Computed properties of Au2SiSe2S (Cmc21)

Au2SiSe2S was modelled from Cu2SiS3 (Cmc21) by replacing 66.7% of the S by Se in an ordered pattern, then replacing Cu by Au.

Method
We optimised the atoms and lattice with plane-wave r2SCAN in VASP, keeping the symmetry. For comparison we relaxed it with the hybrid HSE06 (VASP) and PBEsol (VASP).

Computing times, on virtual CPUs of a shared Intel Xeon server
Method | k-points | One run
r2SCAN (VASP) | 4×4×4 | not given
r2SCAN (GPAW) | 4×4×4 | 6.8 min on 8 CPUs
PBEsol (VASP) | 4×4×4 | not given
r2SCAN+rVV10 (VASP) | 4×4×4 | not given
HSE06 (VASP) | 3×3×3 | not given
RS-DDH (VASP) | 2×2×2 | not given
One run is the wall time to compute the 12-atom cell from scratch, at fixed geometry with those k-points, plus any analysis of its bands, orbitals and charges, which differs between methods. One run of RS-DDH (VASP) leaves out the run for its permittivity. Semilocal runs correct the energies, forces and stresses of HSE06 (VASP) for a coarse k-mesh, and a single run's time leaves them out.

An atom moved by 1.5 Å as the cell relaxed, so its bonds may not be those that it was built with. The cell's proportions changed by 35% as it relaxed. The formation energy's elemental references include the S8 molecule. The HSE06 k-mesh is coarse, which can put its gap about 0.05 eV off.

Properties
Property | r2SCAN | HSE06 | PBEsol
Band gap (eV) | 1.36 | 2.42 | 0.79
Formation energy (eV/atom) | −0.305 | −0.330 | −0.200
Volume per atom (Å³) | 26.33 | 29.08 | 25.21
Harmonic-mean electron mass (m_e) | 0.588 | 0.765 | 0.427
Harmonic-mean hole mass (m_e) | 0.83 | 0.83 | 0.94

In r2SCAN the gap is indirect; the valence edge is mainly Au d and Se p.

Stability
At 0 K, the machine-learned potential MACE-MPA-0 finds almost no stiffness against one strain.

Structure
The crystal is orthorhombic (Cmc21). Its primitive cell in POSCAR format:
Au2SiSe2S
1.0
6.6207 -4.083 0
6.6207 4.083 0
0 0 5.845
Si S Se Au
2 2 4 4
Direct
0.6307 0.3693 0.4233
0.3693 0.6307 0.9233
0.613 0.387 0.7935
0.387 0.613 0.2935
0.9094 0.3873 0.3387
0.0906 0.6127 0.8387
0.6127 0.0906 0.3387
0.3873 0.9094 0.8387
0.1194 0.1254 0.0837
0.8806 0.8746 0.5837
0.8746 0.8806 0.0837
0.1254 0.1194 0.5837

Si has 2 S at 2.13 to 2.17 and 2 Se at 2.29 Å.